Relaxed structures: SnGe2Se2Te

In SnGe2Se2Te, every Ge atom was replaced by Zn, Cd or Pb. Each began in the structure of SnGe2Se2Te, and the atoms and the lattice relaxed within its symmetry.

SnGe2Se2Te (P-3m1), unstable to distortion according to a learned potential, relaxed in PBE (CP2K):
{"group": "P-3m1", "cell": {"a": 4.198, "c": 10.289}, "sites": [["Ge", "2d", "1/3", "2/3", 0.8265], ["Se", "2d", "1/3", "2/3", 0.3246], ["Sn", "1b", 0, 0, 0.5], ["Te", "1a", 0, 0, 0]]}

SnZn2Se2Te (P-3m1), unstable to distortion according to a learned potential, relaxed in PBE (CP2K):
{"group": "P-3m1", "cell": {"a": 4.075, "c": 9.918}, "sites": [["Se", "2d", "1/3", "2/3", 0.3132], ["Sn", "1b", 0, 0, 0.5], ["Te", "1a", 0, 0, 0], ["Zn", "2d", "1/3", "2/3", 0.831]]}

SnCd2Se2Te (P-3m1), relaxed in PBE (CP2K):
{"group": "P-3m1", "cell": {"a": 4.262, "c": 10.291}, "sites": [["Cd", "2d", "1/3", "2/3", 0.8258], ["Se", "2d", "1/3", "2/3", 0.3279], ["Sn", "1b", 0, 0, 0.5], ["Te", "1a", 0, 0, 0]]}

SnPb2Se2Te (P-3m1), relaxed in PBE (CP2K):
{"group": "P-3m1", "cell": {"a": 4.445, "c": 10.901}, "sites": [["Pb", "2d", "1/3", "2/3", 0.817], ["Se", "2d", "1/3", "2/3", 0.3452], ["Sn", "1b", 0, 0, 0.5], ["Te", "1a", 0, 0, 0]]}

SnCd2Se2Te (P-3m1), held on the lattice of SnGe2Se2Te, relaxed in PBEsol (VASP):
{"group": "P-3m1", "cell": {"a": 4.108, "c": 10.045}, "sites": [["Cd", "2d", "1/3", "2/3", 0.8259], ["Se", "2d", "1/3", "2/3", 0.328], ["Sn", "1b", 0, 0, 0.5], ["Te", "1a", 0, 0, 0]]}

SnCd2Se2Te (P-3m1), held on the lattice of SnGe2Se2Te, relaxed in PBE (CP2K):
{"group": "P-3m1", "cell": {"a": 4.2, "c": 10.277}, "sites": [["Cd", "2d", "1/3", "2/3", 0.8258], ["Se", "2d", "1/3", "2/3", 0.3279], ["Sn", "1b", 0, 0, 0.5], ["Te", "1a", 0, 0, 0]]}
